Relaxed structures: Zn5S3Te2

A uniaxial stress strained Zn5S3Te2 along [11-20]. Positive strain is tensile. Indices refer to the conventional cell of the ordered crystal (R3m). The atoms and the rest of the lattice relaxed, so that the only stress is the imposed one.

Zn5S3Te2 (R3m), -1% uniaxial strain along [11-20], relaxed in PBEsol (Quantum ESPRESSO):
{"group": "Cm", "cell": {"a": 6.938, "b": 3.951, "c": 16.523, "beta": 98.35}, "sites": [["S", "2a", 0.0507, 0, 0.1505], ["S", "2a", 0.1568, 0.5, 0.9674], ["S", "2a", 0.4448, 0, 0.3338], ["Te", "2a", 0.2541, 0, 0.7598], ["Te", "2a", 0.3451, 0.5, 0.5352], ["Zn", "2a", 0.003, 0, 0.0083], ["Zn", "2a", 0.1084, 0.5, 0.8268], ["Zn", "2a", 0.1992, 0, 0.6017], ["Zn", "2a", 0.291, 0.5, 0.3748], ["Zn", "2a", 0.397, 0, 0.1916]]}

Zn5S3Te2 (R3m), -2% uniaxial strain along [11-20], relaxed in PBEsol (Quantum ESPRESSO):
{"group": "Cm", "cell": {"a": 6.963, "b": 3.911, "c": 16.569, "beta": 98.65}, "sites": [["S", "2a", 0.0513, 0, 0.1504], ["S", "2a", 0.1579, 0.5, 0.9673], ["S", "2a", 0.4449, 0, 0.3337], ["Te", "2a", 0.2549, 0, 0.7597], ["Te", "2a", 0.3449, 0.5, 0.535], ["Zn", "2a", 0.0033, 0, 0.0085], ["Zn", "2a", 0.108, 0.5, 0.827], ["Zn", "2a", 0.1978, 0, 0.6019], ["Zn", "2a", 0.2903, 0.5, 0.3749], ["Zn", "2a", 0.3967, 0, 0.1917]]}

Zn5S3Te2 (R3m), -3% uniaxial strain along [11-20], relaxed in PBEsol (Quantum ESPRESSO):
{"group": "Cm", "cell": {"a": 6.989, "b": 3.871, "c": 16.618, "beta": 98.94}, "sites": [["S", "2a", 0.0519, 0, 0.1502], ["S", "2a", 0.1591, 0.5, 0.9672], ["S", "2a", 0.4451, 0, 0.3335], ["Te", "2a", 0.2558, 0, 0.7595], ["Te", "2a", 0.3446, 0.5, 0.5347], ["Zn", "2a", 0.0037, 0, 0.0087], ["Zn", "2a", 0.1076, 0.5, 0.8273], ["Zn", "2a", 0.1961, 0, 0.6021], ["Zn", "2a", 0.2896, 0.5, 0.3749], ["Zn", "2a", 0.3965, 0, 0.1919]]}

Zn5S3Te2 (R3m), -3% uniaxial strain along [11-20], other dimensions held, relaxed in PBEsol (Quantum ESPRESSO):
{"group": "Cm", "cell": {"a": 6.913, "b": 3.871, "c": 16.477, "beta": 98.04}, "sites": [["S", "2a", 0.0517, 0, 0.1504], ["S", "2a", 0.1596, 0.5, 0.9675], ["S", "2a", 0.4439, 0, 0.3335], ["Te", "2a", 0.2576, 0, 0.7594], ["Te", "2a", 0.3448, 0.5, 0.5344], ["Zn", "2a", 0.0036, 0, 0.0086], ["Zn", "2a", 0.1091, 0.5, 0.8276], ["Zn", "2a", 0.1961, 0, 0.6022], ["Zn", "2a", 0.2879, 0.5, 0.3747], ["Zn", "2a", 0.3958, 0, 0.1917]]}
